Tetragonal Sr2NiO3Br from first principles

This crystal was modelled from Sr2NiO3Cl (P4/nmm) by replacing Cl by Br.

Method
Structure relaxed by r2SCAN in a DFT program. Relaxed separately: the hybrid HSE06 and PBEsol.

Computing times, on virtual CPUs of a shared AMD EPYC server
Method | k-points | One run
r2SCAN | 9×9×2 | 2.2 min on 1 CPU
PBEsol | 9×9×2 | 80 s on 1 CPU
r2SCAN+rVV10 | 9×9×2 | 54 s on 2 CPUs
HSE06 | 9×9×2 | 71 s on 12 CPUs
PBEsol+DMFT (w2dynamics) | 10×10×2 | not given
One run is the wall time to compute the 14-atom cell from scratch, at fixed geometry with those k-points, plus any analysis of its bands, orbitals and charges, which differs between methods. DMFT's k-points and times are for primitive cells, which can have fewer atoms, and one run covers its bands and all the iterations of its loop.

r2SCAN tends to overstate a metal's moments. The formation energy's elemental references include the Br2 molecule. HSE06 tends to make a metal's bands too wide and its moments too large, so a GGA is often nearer to measurement. The density of states is a broadened average over interpolated bands, and can be 20% or more from the value at the Fermi level itself. Bulk Sr2NiO3Br was computed with parallel spins. At its relaxed geometry under PBEsol, the lower of two antiparallel starts ends within 15 meV per magnetic atom, so the true order is left open. That test may not hold for r2SCAN, which finds much larger moments.

Properties
Property | r2SCAN | HSE06 | PBEsol
Formation energy (eV/atom) | −2.273 | −2.111 | −2.063
Spin moment per atom (μB) | 0.14 | 0.14 | 0.13
Volume per atom (Å³) | 16.64 | 17.22 | 16.17
Bulk modulus (GPa) | 40 | n/a | 37
Density of states within 0.4 eV of E_F (states/eV per atom) | 0.27 | 0.13 | 0.36

It has no band gap in r2SCAN, and the states at the Fermi level are mainly O p and Ni d. It has none in HSE06 either. Dynamical mean-field theory (PBEsol+DMFT in w2dynamics; U = 8.9 eV and J = 0.93 eV on Ni d; a static U of 3 eV on Br p and 8 eV on O p) describes the paramagnet at 600 K. Such results depend on U and J, and some true Mott insulators stay metals. The paramagnet is a metal whose quasiparticles are damped, so its mass enhancement is rough. It has a mass enhancement of 2.7 and unscreened d moments of up to 0.9 μB.

Stability
At 0 K, PBEsol finds no imaginary vibration at the zone centre, though the machine-learned potential PET-OMat-S finds it unstable against strain.

Structure
The crystal is tetragonal (P4/nmm). Its primitive cell in POSCAR format:
Sr2NiO3Br
1.0
3.834 0 0
0 3.834 0
0 0 15.8474
O Br Ni Sr
6 2 2 4
Direct
0.5 0 0.9315
0 0.5 0.0685
0 0 0.2066
0.5 0.5 0.7934
0.5 0.5 0.2066
0 0 0.7934
0.5 0 0.5951
0 0.5 0.4049
0.5 0 0.8117
0 0.5 0.1883
0.5 0 0.0868
0 0.5 0.9132
0.5 0 0.3107
0 0.5 0.6893